Orthorhombic Co2PtNi from first principles

The starting structure is that of Co3Pt (P6_3/mmc), with 1/3 of the Co replaced by Ni in one ordered arrangement.

How was it computed?
The geometry is from PBEsol (Quantum ESPRESSO, 45 Ry cutoff) under symmetry constraints. Single-point runs followed with r2SCAN (VASP) and LDA (VASP). Values from the machine-learned potential SevenNet-l3i5 follow a separate relaxation.

Computing times, on virtual CPUs of a shared AMD EPYC server
Method | k-points | One run
PBEsol (Quantum ESPRESSO) | 10×9×9 | 6.8 min on 16 CPUs
LDA (VASP) | 10×9×9 | not given
r2SCAN (VASP) | 10×9×9 | not given
SevenNet-l3i5 | n/a | 1 s on 1 CPU
PBEsol+DMFT (w2dynamics) | 8×8×8 | not given
One run is the wall time to compute the 8-atom cell from scratch, at fixed geometry with those k-points, plus any analysis of its bands, orbitals and charges, which differs between methods. DMFT's k-points and times are for primitive cells, which can have fewer atoms, and one run covers its bands and all the iterations of its loop.

The density of states is a broadened average over interpolated bands, and can be 20% or more from the value at the Fermi level itself. The spins were started parallel, and another order may lie lower. The k-mesh alone can make changes of about 3% in the density of states, so its trend here is hardly resolved. A review of the runs doubts the density of states, as the average over energy may be far from the value at the Fermi level itself, and can even change the other way.

Where are the atoms?
The crystal is orthorhombic, Amm2 (No. 38), with a = 4.097 Å, b = 5.146 Å, c = 8.857 Å. Its sites are Co 4e (1/2, 0.239, 0.080), 2b (1/2, 0, 0.842), 2a (0, 0, 0.161); Ni 4d (0, 0.258, 0.419); Pt 2a (0, 0, 0.667), 2b (1/2, 0, 0.334).

What is known of its stability?
At 0 K, SevenNet-l3i5 finds no imaginary vibration in a supercell of 64 atoms.

What does the calculation predict?
Formation energy (eV/atom): PBEsol gives −0.070, SevenNet-l3i5 gives −0.079
Spin moment per atom (μB): PBEsol gives 1.20, r2SCAN gives 1.26, LDA gives 1.10
Volume per atom (Å³): PBEsol gives 11.67, SevenNet-l3i5 gives 12.17
Bulk modulus (GPa): SevenNet-l3i5 gives 220
Density of states at E_F (states/eV per atom): PBEsol gives 0.98, r2SCAN gives 0.80, LDA gives 1.07

It has no band gap in PBEsol, and the states at the Fermi level are mainly Co d and Ni d. Dynamical mean-field theory (PBEsol+DMFT in w2dynamics; U = 7.3 eV and J = 0.88 eV on Co d; U = 8.5 eV and J = 0.93 eV on Ni d) describes the paramagnet at 600 K. Such results depend on U and J. The paramagnet is a metal whose quasiparticles are damped, so its mass enhancement is rough. It has a mass enhancement of 2.4 and unscreened d moments of up to 1.1 μB.